Relaxed structures from a DFT study of Na on Al's site in AlN (P63mc)

They can include metastable forms and reference structures, such as a clean host or a free molecule. Learned potentials proposed many of the starting structures, and made any amorphous part.

A periodic cell (Al31N32Na, charge -2), relaxed in r2SCAN:
64
Lattice="7.7677 2.6908 -4.9791 -1.5535 8.0724 -4.9791 7.7677 2.6908 4.9791" pbc="T T T"
N 4.656 9.867 -8.053
N 7.775 9.856 -8.046
Al 3.106 8.976 -7.452
Al 6.212 8.974 -7.461
N 4.655 6.282 -5.554
N 7.758 6.528 -5.649
N 3.152 8.97 -5.559
N 6.199 9.014 -5.568
N 9.356 8.99 -5.56
N 10.873 11.619 -5.56
Na 7.769 4.482 -4.976
Al 0.026 7.174 -4.983
Al 3.101 7.179 -4.98
Al 6.221 7.204 -4.986
Al 9.302 7.186 -4.985
Al 4.665 9.879 -4.964
Al 7.78 9.85 -4.979
Al 10.882 9.862 -4.961
Al 12.408 12.566 -4.984
N 1.566 4.487 -3.083
N 4.65 4.486 -3.07
N 10.886 4.482 -3.067
N 3.103 7.177 -3.079
N 6.207 7.182 -3.07
N 9.318 7.179 -3.074
N 12.403 7.196 -3.089
N 7.765 9.842 -3.093
N 4.665 9.853 -3.083
N 10.868 9.869 -3.059
N 13.951 9.878 -3.089
N 7.769 4.483 -2.791
Al -0.008 3.603 -2.479
Al 3.102 3.583 -2.482
Al 6.217 3.592 -2.464
Al 9.32 3.588 -2.46
Al 1.558 6.269 -2.475
Al 4.661 6.278 -2.496
Al 7.765 6.273 -2.465
Al 10.868 6.277 -2.482
Al 3.117 8.97 -2.475
Al 6.214 8.974 -2.482
Al 9.314 8.966 -2.473
Al 12.425 8.971 -2.472
N 1.777 0.767 -0.674
N 13.759 6.16 -0.671
N 3.102 3.584 -0.582
N 4.658 6.279 -0.595
N 10.828 6.269 -0.589
N 9.342 8.93 -0.579
N 6.213 8.974 -0.582
N 6.173 3.584 -0.55
N 9.356 3.567 -0.548
N 7.749 6.315 -0.55
Al 7.767 4.485 -0.053
Al 3.12 1.771 -0.005
Al 4.641 4.49 0.007
Al 10.895 4.482 0
Al 6.199 7.189 0.007
Al 9.311 7.164 0.015
Al 12.407 7.155 -0.007
N 7.764 4.486 1.888
N 10.894 4.497 1.885
Al 6.196 3.586 2.5
Al 9.336 3.578 2.493

A periodic cell (Al31N32Na, atomic moments summing to 1.4 μB), relaxed in r2SCAN:
64
Lattice="7.7677 2.6908 -4.9791 -1.5535 8.0724 -4.9791 7.7677 2.6908 4.9791" pbc="T T T"
N 4.659 9.866 -8.053
N 7.773 9.856 -8.049
Al 3.107 8.967 -7.459
Al 6.214 8.972 -7.464
N 7.758 6.564 -5.651
N 4.659 6.279 -5.561
N 3.147 8.968 -5.566
N 6.205 9.005 -5.571
N 9.336 8.99 -5.569
N 10.863 11.634 -5.569
Na 7.762 4.488 -5.016
Al 3.103 7.177 -4.981
Al 6.178 7.222 -4.965
Al 9.348 7.203 -4.963
Al 4.665 9.873 -4.969
Al 7.772 9.859 -4.975
Al 10.88 9.863 -4.963
Al 12.416 12.522 -4.965
N 1.563 4.488 -3.084
N 4.652 4.488 -3.068
N 10.886 4.484 -3.069
N 3.106 7.176 -3.084
N 6.207 7.18 -3.068
N 9.32 7.175 -3.073
N 12.407 7.188 -3.091
N 7.769 9.85 -3.086
N 4.663 9.855 -3.086
N 10.872 9.867 -3.068
N 13.96 9.877 -3.09
N 7.773 4.481 -2.793
Al 3.1 3.581 -2.484
Al 6.18 3.57 -2.455
Al 9.358 3.566 -2.456
Al 1.562 6.274 -2.487
Al 4.655 6.281 -2.486
Al 7.766 6.315 -2.453
Al 10.872 6.276 -2.483
Al 3.115 8.964 -2.486
Al 6.215 8.978 -2.484
Al 9.323 8.969 -2.479
Al 12.425 8.97 -2.482
N 1.792 0.759 -0.658
N 13.731 6.146 -0.671
N 3.104 3.581 -0.584
N 6.195 3.591 -0.554
N 9.332 3.581 -0.553
N 4.654 6.281 -0.591
N 7.754 6.292 -0.552
N 10.837 6.268 -0.591
N 9.341 8.934 -0.587
N 6.217 8.974 -0.583
Al 3.152 1.785 0.01
Al 4.646 4.496 0.002
Al 7.766 4.484 0.004
Al 10.883 4.484 0.004
Al 6.196 7.182 0.003
Al 9.316 7.167 0.011
Al 12.37 7.181 0.013
Al 7.796 9.831 0.009
N 7.768 4.483 1.939
N 10.889 4.49 1.893
Al 6.186 3.58 2.463
Al 9.345 3.573 2.48
Al 7.759 6.304 2.46

A periodic cell (Al31N32Na, charge +2), relaxed in r2SCAN:
64
Lattice="7.7677 2.6908 -4.9791 -1.5535 8.0724 -4.9791 7.7677 2.6908 4.9791" pbc="T T T"
N 4.655 9.901 -8.059
N 7.764 9.895 -8.07
Al 3.1 8.979 -7.464
Al 6.212 8.977 -7.45
N 7.775 6.538 -5.684
N 3.115 8.986 -5.561
N 6.209 9.015 -5.571
N 9.355 9.027 -5.557
N 4.64 6.325 -5.543
N 10.917 11.718 -5.532
Al 6.243 7.213 -4.995
Al 9.285 7.245 -4.973
Al 7.783 9.839 -4.971
Al 4.702 9.856 -4.959
Al 10.88 9.893 -4.952
Al 3.073 7.228 -4.94
Al 12.532 12.401 -4.934
Al 4.356 4.692 -4.829
Na 7.898 4.728 -4.633
N 1.595 4.535 -3.081
N 4.668 4.478 -3.053
N 6.219 7.145 -3.098
N 3.123 7.2 -3.054
N 9.322 7.194 -3.061
N 4.67 9.845 -3.065
N 7.75 9.832 -3.068
N 10.873 9.888 -3.057
N 13.94 9.886 -3.052
N 10.869 4.491 -3.049
N 12.434 7.176 -3.007
Al 0.003 3.639 -2.517
N 7.773 4.483 -2.531
Al 1.567 6.304 -2.466
Al 4.681 6.303 -2.451
Al 6.215 8.9 -2.475
Al 9.326 8.989 -2.477
Al 12.422 8.991 -2.46
Al 3.072 3.593 -2.445
Al 6.198 3.578 -2.381
Al 9.344 3.566 -2.367
Al 7.77 6.331 -2.401
Al 10.856 6.314 -2.447
Al 3.133 8.972 -2.434
N 3.081 3.619 -0.554
N 4.635 6.263 -0.568
N 10.868 6.289 -0.559
N 6.202 8.761 -0.582
N 9.31 9.02 -0.575
N 6.121 3.558 -0.487
N 9.414 3.559 -0.48
N 7.78 6.365 -0.546
Al 7.779 4.522 -0.251
Al 9.286 7.211 0.034
Al 7.679 9.682 0.027
Al 3.425 1.997 0.149
Al 4.635 4.529 0.054
Al 10.916 4.502 0.059
Al 6.2 7.072 0.067
N 7.765 4.605 1.68
N 10.854 4.494 1.97
Al 6.313 3.631 2.208
Al 9.219 3.616 2.179
N 8.43 3.136 3.952
N 7.121 3.155 3.976

A periodic cell (Al31N32Na, charge -1, atomic moments summing to 0.7 μB), relaxed in r2SCAN:
64
Lattice="7.7677 2.6908 -4.9791 -1.5535 8.0724 -4.9791 7.7677 2.6908 4.9791" pbc="T T T"
N 4.657 9.871 -8.053
N 7.775 9.86 -8.048
Al 3.108 8.973 -7.456
Al 6.213 8.979 -7.464
N 7.757 6.554 -5.657
N 4.658 6.279 -5.559
N 3.15 8.967 -5.564
N 6.203 9.008 -5.571
N 9.342 8.991 -5.569
N 10.866 11.63 -5.568
Na 7.763 4.486 -4.994
Al 0.029 7.16 -4.979
Al 3.103 7.177 -4.98
Al 6.197 7.214 -4.972
Al 9.327 7.195 -4.973
Al 4.664 9.875 -4.966
Al 7.774 9.857 -4.976
Al 10.879 9.863 -4.964
Al 12.414 12.541 -4.972
N 1.569 4.49 -3.083
N 4.656 4.485 -3.067
N 10.883 4.48 -3.069
N 3.11 7.173 -3.081
N 6.211 7.178 -3.067
N 9.315 7.175 -3.074
N 12.402 7.191 -3.087
N 4.664 9.85 -3.083
N 7.768 9.844 -3.091
N 10.87 9.868 -3.066
N 13.954 9.881 -3.087
N 7.768 4.484 -2.788
Al 3.104 3.582 -2.482
Al 6.208 3.586 -2.452
Al 9.327 3.583 -2.458
Al 1.56 6.275 -2.485
Al 4.662 6.277 -2.488
Al 7.766 6.284 -2.453
Al 10.866 6.273 -2.485
Al 3.113 8.965 -2.485
Al 6.218 8.974 -2.483
Al 9.318 8.965 -2.478
Al 12.424 8.971 -2.478
N 1.784 0.763 -0.67
N 13.737 6.15 -0.678
N 3.103 3.583 -0.583
N 4.657 6.28 -0.589
N 10.835 6.268 -0.591
N 9.344 8.932 -0.585
N 6.215 8.974 -0.583
N 6.184 3.585 -0.546
N 9.344 3.573 -0.55
N 7.754 6.304 -0.545
Al 3.134 1.775 0.001
Al 4.644 4.49 0.008
Al 7.767 4.484 -0.026
Al 10.884 4.482 0.003
Al 6.201 7.186 0.007
Al 9.315 7.168 0.013
Al 12.385 7.17 0.008
N 7.766 4.485 1.917
N 10.894 4.494 1.889
Al 6.19 3.581 2.473
Al 9.343 3.574 2.488
Al 7.761 6.302 2.474

A periodic cell (Al31N32Na, charge +1, atomic moments summing to 2.1 μB), relaxed in r2SCAN:
64
Lattice="7.7677 2.6908 -4.9791 -1.5535 8.0724 -4.9791 7.7677 2.6908 4.9791" pbc="T T T"
N 4.66 9.87 -8.049
N 7.768 9.866 -8.046
Al 3.11 8.963 -7.465
Al 6.211 8.975 -7.459
N 7.765 6.569 -5.652
N 4.666 6.275 -5.563
N 3.135 8.961 -5.571
N 6.209 8.998 -5.568
N 9.328 8.99 -5.572
N 10.86 11.643 -5.572
Al 4.592 4.503 -4.951
Na 7.778 4.478 -5.039
Al 3.109 7.174 -4.977
Al 6.164 7.224 -4.951
Al 9.366 7.218 -4.951
Al 4.665 9.869 -4.972
Al 7.769 9.859 -4.974
Al 10.875 9.866 -4.966
Al 12.413 12.496 -4.951
N 1.563 4.494 -3.084
N 4.655 4.488 -3.064
N 10.875 4.483 -3.067
N 3.108 7.175 -3.084
N 6.208 7.177 -3.064
N 9.317 7.173 -3.069
N 12.406 7.185 -3.084
N 7.768 9.845 -3.084
N 4.657 9.852 -3.085
N 10.873 9.867 -3.073
N 13.962 9.881 -3.085
N 7.766 4.485 -2.809
Al 3.101 3.587 -2.485
Al 1.564 6.28 -2.487
Al 4.654 6.282 -2.481
Al 10.868 6.278 -2.479
Al 3.111 8.958 -2.487
Al 6.211 8.974 -2.485
Al 9.327 8.968 -2.486
Al 12.424 8.971 -2.485
Al 6.173 3.569 -2.447
Al 9.358 3.565 -2.439
Al 7.763 6.322 -2.447
N 1.821 0.742 -0.682
N 13.728 6.135 -0.673
N 3.103 3.587 -0.584
N 4.651 6.283 -0.587
N 10.847 6.267 -0.589
N 9.341 8.948 -0.591
N 6.212 8.972 -0.584
N 6.196 3.589 -0.55
N 9.324 3.585 -0.545
N 7.757 6.292 -0.549
Al 3.182 1.816 0.028
Al 4.649 4.501 0.005
Al 7.76 4.488 0.008
Al 10.881 4.485 0.005
Al 6.194 7.176 0.005
Al 9.32 7.169 0.008
Al 7.785 9.789 0.028
N 10.893 4.494 1.895
N 7.765 4.485 1.952
Al 6.183 3.576 2.435
Al 9.348 3.571 2.419
Al 7.762 6.31 2.435

A periodic cell (Al77N78Na, charge -2), relaxed in r2SCAN:
156
Lattice="10.8748 2.6908 4.9791 6.2141 5.3816 -9.9581 -1.5535 8.0724 9.9581" pbc="T T T"
Al 7.768 6.281 -7.438
N 10.879 6.274 -5.557
N 4.617 6.258 -5.523
N 7.801 6.261 -5.52
Al 6.209 7.179 -5.059
Al 4.651 4.478 -4.963
Al 7.768 4.482 -4.965
Al 9.33 7.176 -4.968
Al 12.435 7.177 -4.981
N 4.662 4.479 -3.064
N 7.765 4.48 -3.066
N 6.211 7.179 -3.113
N 9.329 7.179 -3.068
N 12.428 7.175 -3.075
N 15.533 7.167 -3.067
N 7.772 9.87 -3.065
N 10.866 9.872 -3.067
N 13.968 9.866 -3.066
Al 3.102 3.583 -2.478
Al 6.211 3.584 -2.481
Al 4.666 6.283 -2.504
Al 7.758 6.287 -2.511
Al 10.877 6.276 -2.483
Al 13.985 6.277 -2.49
Al 6.213 8.964 -2.502
Al 9.319 8.971 -2.479
Al 12.424 8.971 -2.485
Al 15.536 8.972 -2.461
N 3.116 3.591 -0.579
N 6.22 3.59 -0.586
N 4.673 6.279 -0.596
N 7.765 6.28 -0.61
N 10.877 6.271 -0.586
N 13.979 6.272 -0.595
N 6.217 8.961 -0.593
N 9.329 8.956 -0.586
N 12.418 8.969 -0.586
N 7.798 11.609 -0.575
N 4.668 11.656 -0.576
N 10.881 11.656 -0.578
N 13.98 11.661 -0.579
Al 3.129 1.774 0.003
Al 4.662 4.485 0.006
Al 7.768 4.493 -0.001
Al 10.877 4.483 0.036
Al 3.129 7.186 0.008
Al 6.219 7.172 0.002
Al 9.319 7.165 -0.003
Al 12.432 7.173 0.001
Al 7.776 9.842 0.01
Al 4.671 9.872 0.005
Al 10.871 9.861 0.012
Al 13.967 9.866 0.018
Al 6.248 12.553 0.002
Al 9.321 12.558 0.005
Al 12.431 12.559 0.01
N 3.123 1.792 1.916
N 1.558 4.494 1.914
N 4.658 4.484 1.908
N 7.754 4.496 1.881
N 10.878 4.483 1.929
N 3.118 7.18 1.909
N 6.214 7.177 1.904
N 9.307 7.178 1.879
N 12.447 7.184 1.882
N 4.665 9.871 1.909
N 7.771 9.859 1.909
N 10.873 9.862 1.911
N 13.975 9.873 1.915
N 6.225 12.55 1.915
N 9.326 12.556 1.91
N 12.426 12.556 1.908
N 15.528 12.561 1.917
N 0.001 1.794 2.22
Al 3.099 3.583 2.494
Al 6.219 3.593 2.507
Al 9.3 3.576 2.519
Al 1.559 6.279 2.49
Al 4.665 6.275 2.495
Al 7.774 6.275 2.496
Al 10.877 6.302 2.519
Al 3.113 8.972 2.492
Al 6.216 8.969 2.494
Al 9.321 8.956 2.508
Al 12.428 8.963 2.511
Al 4.664 11.674 2.493
Al 7.769 11.657 2.496
Al 10.876 11.656 2.501
Al 13.98 11.663 2.503
Al 9.328 14.354 2.501
Al 12.44 14.353 2.513
N 9.082 3.452 4.316
N 10.875 6.552 4.315
N -0.006 3.637 4.435
N 3.09 3.591 4.401
N 6.155 3.593 4.402
N 1.559 6.29 4.39
N 4.653 6.285 4.397
N 7.758 6.283 4.396
N 3.109 8.971 4.389
N 6.204 8.971 4.395
N 9.288 9.011 4.402
N 12.463 9.013 4.404
N 10.869 11.649 4.398
N 4.657 11.661 4.401
N 7.763 11.664 4.397
N 13.994 11.665 4.401
N 12.409 14.299 4.406
Al 1.549 4.499 4.996
Al 4.635 4.49 4.991
Al 7.747 4.464 4.978
Na 10.877 4.483 4.98
Al 3.104 7.183 4.992
Al 6.215 7.174 4.986
Al 9.329 7.198 4.977
Al 12.421 7.198 4.98
Al 1.554 9.867 4.98
Al 4.656 9.869 4.988
Al 7.752 9.88 4.989
Al 10.874 9.853 4.978
Al 12.424 12.533 4.99
Al 9.32 12.554 4.982
Al 13.96 15.244 4.979
N 0 7.156 6.862
N 3.106 7.18 6.892
N 6.213 7.175 6.888
N 9.313 7.183 6.89
N 1.57 9.876 6.861
N 4.661 9.864 6.884
N 7.761 9.872 6.889
N 10.874 9.864 6.883
N 12.426 12.547 6.89
N 9.32 12.555 6.883
Al 1.549 6.282 7.491
Al 4.66 6.281 7.481
Al 7.775 6.273 7.474
Al 10.873 6.277 7.497
Al 0.025 8.956 7.5
Al 3.102 8.975 7.491
Al 6.212 8.969 7.474
Al 9.318 8.967 7.469
Al 7.766 11.663 7.479
Al 10.871 11.656 7.476
N 0.244 8.832 9.296
N 3.17 8.973 9.386
N 6.229 8.969 9.37
N 9.32 8.975 9.364
N 7.772 11.665 9.374
N 10.872 11.66 9.373
Al 9.314 7.188 9.976
Al 4.688 9.873 9.976
Al 7.776 9.869 9.963
Al 10.874 9.864 9.96
N 7.774 9.849 11.843
N 4.674 9.869 11.875
Al 9.324 8.978 12.463

A periodic cell (Al77N78Na, charge -1, atomic moments summing to 0.7 μB), relaxed in r2SCAN:
156
Lattice="10.8748 2.6908 4.9791 6.2141 5.3816 -9.9581 -1.5535 8.0724 9.9581" pbc="T T T"
Al 7.782 6.274 -7.436
N 10.875 6.277 -5.555
N 4.631 6.263 -5.525
N 7.791 6.268 -5.525
Al 4.653 4.477 -4.961
Al 7.767 4.483 -4.96
Al 6.21 7.181 -5.017
Al 9.329 7.179 -4.962
Al 12.429 7.177 -4.973
N 4.666 4.481 -3.064
N 7.771 4.48 -3.062
N 6.215 7.179 -3.094
N 9.33 7.178 -3.063
N 12.428 7.176 -3.069
N 15.531 7.166 -3.062
N 7.772 9.868 -3.065
N 10.867 9.873 -3.067
N 13.968 9.87 -3.061
Al 3.106 3.586 -2.479
Al 6.215 3.586 -2.478
Al 4.666 6.281 -2.493
Al 7.765 6.283 -2.498
Al 10.879 6.275 -2.477
Al 13.981 6.274 -2.484
Al 6.214 8.969 -2.491
Al 9.321 8.972 -2.476
Al 12.421 8.973 -2.481
Al 15.517 8.961 -2.455
N 3.115 3.593 -0.578
N 6.22 3.589 -0.582
N 4.669 6.282 -0.588
N 7.767 6.282 -0.599
N 10.879 6.272 -0.578
N 13.981 6.275 -0.591
N 6.215 8.964 -0.585
N 9.327 8.959 -0.582
N 12.422 8.97 -0.583
N 7.795 11.618 -0.572
N 4.664 11.662 -0.576
N 10.882 11.655 -0.574
N 13.982 11.661 -0.574
Al 3.142 1.783 0.011
Al 1.566 4.519 0.011
Al 4.665 4.487 0.005
Al 7.768 4.493 -0.001
Al 10.879 4.483 0.038
Al 3.126 7.19 0.008
Al 6.219 7.174 0.006
Al 9.321 7.17 -0.001
Al 12.434 7.176 0.001
Al 7.775 9.847 0.012
Al 4.667 9.874 0.007
Al 10.873 9.861 0.014
Al 13.971 9.867 0.019
Al 6.243 12.544 0.012
Al 9.325 12.558 0.01
Al 12.43 12.557 0.013
N 3.12 1.798 1.921
N 1.558 4.495 1.916
N 4.658 4.492 1.906
N 7.754 4.497 1.884
N 10.876 4.484 1.943
N 3.114 7.181 1.907
N 6.212 7.178 1.908
N 9.306 7.181 1.884
N 12.446 7.184 1.886
N 4.662 9.867 1.908
N 7.763 9.863 1.911
N 10.872 9.86 1.915
N 13.98 9.872 1.916
N 6.217 12.55 1.92
N 9.322 12.558 1.914
N 12.425 12.553 1.912
N 15.53 12.56 1.918
N -0.006 1.796 2.196
Al 3.105 3.59 2.499
Al 6.214 3.597 2.505
Al 9.297 3.575 2.5
Al 1.559 6.284 2.498
Al 4.66 6.281 2.503
Al 7.77 6.278 2.497
Al 10.877 6.306 2.497
Al 3.11 8.971 2.499
Al 6.212 8.97 2.502
Al 9.316 8.964 2.506
Al 12.431 8.967 2.507
Al 4.661 11.665 2.5
Al 7.768 11.659 2.501
Al 10.872 11.656 2.501
Al 13.981 11.663 2.505
Al 12.436 14.348 2.511
Al 9.328 14.354 2.503
N 9.074 3.449 4.32
N 10.875 6.56 4.317
N -0.004 3.624 4.432
N 3.093 3.59 4.402
N 6.159 3.591 4.402
N 1.56 6.287 4.396
N 4.655 6.286 4.404
N 7.758 6.28 4.399
N 3.109 8.973 4.395
N 6.209 8.973 4.402
N 9.293 9.006 4.403
N 12.455 9.013 4.403
N 4.66 11.662 4.404
N 7.763 11.666 4.402
N 10.867 11.653 4.398
N 13.989 11.669 4.403
N 12.405 14.307 4.406
Al 1.552 4.497 4.998
Al 4.636 4.492 4.993
Al 7.728 4.475 4.992
Na 10.872 4.485 4.965
Al 3.105 7.186 4.994
Al 6.212 7.177 4.992
Al 9.309 7.205 4.991
Al 1.554 9.868 4.982
Al 4.657 9.869 4.989
Al 7.755 9.882 4.994
Al 10.871 9.86 4.985
Al 12.42 12.536 4.993
Al 9.32 12.557 4.987
Al 13.958 15.223 4.992
N 0.002 7.159 6.867
N 3.106 7.181 6.895
N 6.211 7.179 6.892
N 9.311 7.183 6.894
N 1.571 9.877 6.865
N 4.666 9.868 6.886
N 7.764 9.874 6.893
N 10.874 9.865 6.888
N 12.425 12.547 6.892
N 9.323 12.556 6.887
Al 1.552 6.28 7.491
Al 4.659 6.282 7.486
Al 7.767 6.278 7.482
Al 10.873 6.3 7.503
Al 0.03 8.956 7.488
Al 3.109 8.977 7.49
Al 6.214 8.971 7.481
Al 9.319 8.97 7.476
Al 7.772 11.664 7.487
Al 10.872 11.656 7.481
N 0.241 8.838 9.301
N 3.166 8.973 9.386
N 6.228 8.967 9.377
N 9.322 8.973 9.37
N 7.774 11.665 9.384
N 10.872 11.66 9.379
Al 9.315 7.187 9.979
Al 4.689 9.872 9.979
Al 7.775 9.866 9.963
Al 10.876 9.863 9.963
N 7.77 9.85 11.848
N 4.673 9.872 11.879
Al 9.325 8.977 12.461

A periodic cell (Al31N32Na, charge -1, net moment 1 μB), relaxed in HSE06:
64
Lattice="7.7677 2.6908 -4.9791 -1.5535 8.0724 -4.9791 7.7677 2.6908 4.9791" pbc="T T T"
N 4.663 9.874 -8.05
N 7.775 9.861 -8.047
Al 3.11 8.976 -7.452
Al 6.218 8.977 -7.464
N 7.751 6.563 -5.672
N 4.658 6.279 -5.557
N 3.155 8.966 -5.561
N 6.207 9.007 -5.57
N 9.343 8.982 -5.566
N 10.874 11.633 -5.566
Na 7.765 4.486 -4.991
Al 0.035 7.177 -4.983
Al 3.099 7.179 -4.979
Al 6.181 7.223 -4.965
Al 9.34 7.19 -4.963
Al 4.663 9.874 -4.967
Al 7.777 9.856 -4.971
Al 10.882 9.861 -4.96
Al 12.424 12.534 -4.963
N 1.57 4.489 -3.083
N 4.654 4.487 -3.067
N 10.883 4.48 -3.068
N 3.104 7.177 -3.079
N 6.208 7.178 -3.066
N 9.315 7.168 -3.071
N 12.401 7.195 -3.09
N 4.665 9.849 -3.084
N 7.768 9.839 -3.091
N 10.868 9.869 -3.063
N 13.951 9.879 -3.09
N 7.763 4.487 -2.791
Al 3.104 3.58 -2.48
Al 9.315 3.591 -2.458
Al 1.556 6.275 -2.485
Al 4.657 6.28 -2.488
Al 10.87 6.27 -2.484
Al 3.111 8.969 -2.485
Al 6.219 8.974 -2.48
Al 9.316 8.962 -2.473
Al 12.422 8.972 -2.477
Al 6.219 3.597 -2.445
Al 7.762 6.269 -2.444
N 1.775 0.769 -0.673
N 13.728 6.151 -0.693
N 3.102 3.579 -0.581
N 4.658 6.279 -0.59
N 10.837 6.266 -0.59
N 9.347 8.929 -0.581
N 6.218 8.977 -0.581
N 6.18 3.583 -0.536
N 9.355 3.567 -0.543
N 7.754 6.309 -0.535
Al 3.123 1.762 -0.004
Al 4.642 4.488 0.005
Al 7.773 4.481 -0.045
Al 10.888 4.48 0.007
Al 6.201 7.189 0.006
Al 9.314 7.169 0.013
Al 12.371 7.177 0.013
N 7.77 4.482 1.908
N 10.898 4.497 1.888
Al 6.193 3.584 2.442
Al 7.76 6.298 2.44
Al 9.352 3.569 2.499

A periodic cell (Al31N32Na, charge -2), relaxed in HSE06:
64
Lattice="7.7677 2.6908 -4.9791 -1.5535 8.0724 -4.9791 7.7677 2.6908 4.9791" pbc="T T T"
N 4.657 9.871 -8.055
N 7.775 9.86 -8.048
Al 3.11 8.976 -7.455
Al 6.212 8.979 -7.462
N 7.758 6.54 -5.654
N 4.658 6.278 -5.558
N 3.154 8.967 -5.562
N 6.198 9.017 -5.57
N 9.354 8.995 -5.564
N 10.869 11.618 -5.563
Na 7.769 4.483 -4.978
Al 0.03 7.174 -4.986
Al 3.106 7.175 -4.982
Al 6.223 7.207 -4.988
Al 9.3 7.192 -4.988
Al 4.663 9.878 -4.964
Al 7.778 9.852 -4.978
Al 10.88 9.862 -4.964
Al 12.403 12.566 -4.988
N 1.569 4.49 -3.084
N 4.653 4.486 -3.071
N 10.884 4.48 -3.068
N 3.107 7.175 -3.081
N 6.208 7.181 -3.071
N 9.315 7.175 -3.076
N 12.399 7.194 -3.09
N 4.663 9.848 -3.084
N 7.768 9.839 -3.093
N 10.87 9.869 -3.062
N 13.95 9.882 -3.09
N 7.769 4.484 -2.771
Al -0.007 3.609 -2.478
Al 3.104 3.585 -2.483
Al 6.218 3.594 -2.457
Al 9.317 3.59 -2.452
Al 1.557 6.273 -2.478
Al 4.664 6.276 -2.496
Al 7.763 6.271 -2.457
Al 10.865 6.275 -2.483
Al 3.113 8.968 -2.477
Al 6.215 8.973 -2.483
Al 9.317 8.962 -2.476
Al 12.426 8.97 -2.475
N 1.787 0.762 -0.677
N 13.75 6.154 -0.675
N 3.099 3.584 -0.584
N 4.659 6.279 -0.593
N 10.825 6.267 -0.591
N 9.346 8.929 -0.583
N 6.213 8.977 -0.584
N 6.173 3.583 -0.543
N 9.353 3.569 -0.541
N 7.751 6.315 -0.543
Al 3.124 1.769 -0.007
Al 4.639 4.488 0.008
Al 7.764 4.486 -0.042
Al 10.892 4.481 0.002
Al 6.2 7.191 0.008
Al 9.312 7.166 0.015
Al 12.405 7.15 -0.009
N 7.765 4.486 1.901
N 10.897 4.497 1.887
Al 6.192 3.581 2.501
Al 9.341 3.575 2.496

A periodic cell (Al31N32Na, charge -1, net moment 1 μB), relaxed in HSE06:
64
Lattice="7.7677 2.6908 -4.9791 -1.5535 8.0724 -4.9791 7.7677 2.6908 4.9791" pbc="T T T"
N 4.656 9.866 -8.052
N 7.771 9.86 -8.048
Al 3.108 8.973 -7.452
Al 6.21 8.98 -7.475
N 7.758 6.609 -5.683
N 4.651 6.267 -5.563
N 3.156 8.961 -5.558
N 6.218 8.99 -5.575
N 9.336 8.965 -5.565
N 10.868 11.611 -5.559
Na 7.768 4.512 -4.997
Al 0.019 7.178 -4.983
Al 3.097 7.173 -4.979
Al 4.666 9.867 -4.963
Al 7.778 9.858 -4.972
Al 10.883 9.854 -4.963
Al 12.406 12.566 -4.982
Al 6.136 7.225 -4.948
Al 9.386 7.201 -4.939
N 1.567 4.485 -3.072
N 4.654 4.48 -3.07
N 10.888 4.478 -3.067
N 3.101 7.17 -3.078
N 6.212 7.172 -3.064
N 9.312 7.171 -3.061
N 12.402 7.186 -3.093
N 4.664 9.845 -3.084
N 7.766 9.833 -3.092
N 10.863 9.866 -3.065
N 13.948 9.876 -3.085
N 7.769 4.494 -2.794
Al 3.113 3.574 -2.485
Al 6.22 3.59 -2.462
Al 9.319 3.59 -2.461
Al 1.552 6.276 -2.488
Al 4.654 6.268 -2.494
Al 10.874 6.267 -2.475
Al 3.113 8.963 -2.474
Al 6.212 8.974 -2.475
Al 9.315 8.968 -2.463
Al 12.415 8.961 -2.483
Al 7.763 6.269 -2.427
N 1.771 0.774 -0.671
N 13.758 6.165 -0.669
N 3.11 3.573 -0.584
N 4.657 6.273 -0.597
N 10.821 6.263 -0.586
N 9.338 8.93 -0.574
N 6.209 8.972 -0.582
N 6.184 3.57 -0.547
N 9.348 3.565 -0.547
N 7.75 6.309 -0.523
Al 3.128 1.756 -0.001
Al 4.655 4.483 0.007
Al 7.766 4.474 -0.044
Al 10.889 4.475 0.001
Al 12.395 7.142 -0.003
Al 6.191 7.19 0.005
Al 9.316 7.169 0.018
N 7.767 4.474 1.911
N 10.895 4.49 1.884
Al 7.755 6.285 2.388
Al 6.185 3.573 2.501
Al 9.351 3.566 2.499

A periodic cell (Al31N32Na, net moment 2 μB), relaxed in HSE06:
64
Lattice="7.7677 2.6908 -4.9791 -1.5535 8.0724 -4.9791 7.7677 2.6908 4.9791" pbc="T T T"
N 4.664 9.868 -8.054
N 7.776 9.855 -8.05
Al 3.107 8.967 -7.457
Al 6.219 8.974 -7.466
N 7.754 6.575 -5.651
N 4.66 6.276 -5.561
N 3.157 8.968 -5.567
N 6.209 9.003 -5.573
N 9.337 8.985 -5.573
N 10.867 11.632 -5.571
Na 7.765 4.492 -5.017
Al 0.035 7.168 -4.985
Al 3.099 7.178 -4.984
Al 6.162 7.231 -4.96
Al 9.363 7.205 -4.96
Al 4.666 9.871 -4.971
Al 7.773 9.857 -4.975
Al 10.878 9.863 -4.964
Al 12.418 12.518 -4.965
N 1.559 4.483 -3.084
N 4.646 4.489 -3.067
N 10.89 4.481 -3.071
N 3.105 7.176 -3.084
N 6.204 7.183 -3.067
N 9.32 7.168 -3.074
N 12.409 7.187 -3.09
N 7.77 9.847 -3.092
N 4.665 9.861 -3.086
N 10.872 9.865 -3.067
N 13.96 9.876 -3.089
N 7.759 4.489 -2.779
Al 3.094 3.576 -2.483
Al 9.375 3.557 -2.468
Al 1.562 6.271 -2.491
Al 4.651 6.282 -2.483
Al 10.876 6.27 -2.483
Al 3.12 8.966 -2.488
Al 6.216 8.986 -2.481
Al 9.321 8.969 -2.477
Al 12.424 8.969 -2.482
Al 6.156 3.561 -2.448
Al 7.761 6.341 -2.442
N 13.731 6.151 -0.664
N 1.772 0.772 -0.647
N 3.109 3.58 -0.584
N 6.202 3.593 -0.556
N 9.332 3.581 -0.568
N 4.654 6.28 -0.589
N 7.754 6.286 -0.552
N 10.838 6.267 -0.592
N 9.344 8.926 -0.586
N 6.218 8.971 -0.583
Al 3.135 1.764 -0.005
Al 4.647 4.493 0.003
Al 7.772 4.48 0.012
Al 10.887 4.484 0.003
Al 6.196 7.184 0.003
Al 9.318 7.167 0.008
Al 12.361 7.182 0.015
N 7.77 4.482 1.934
N 10.891 4.49 1.887
Al 7.758 6.298 2.444
Al 6.191 3.583 2.46
Al 9.354 3.568 2.519
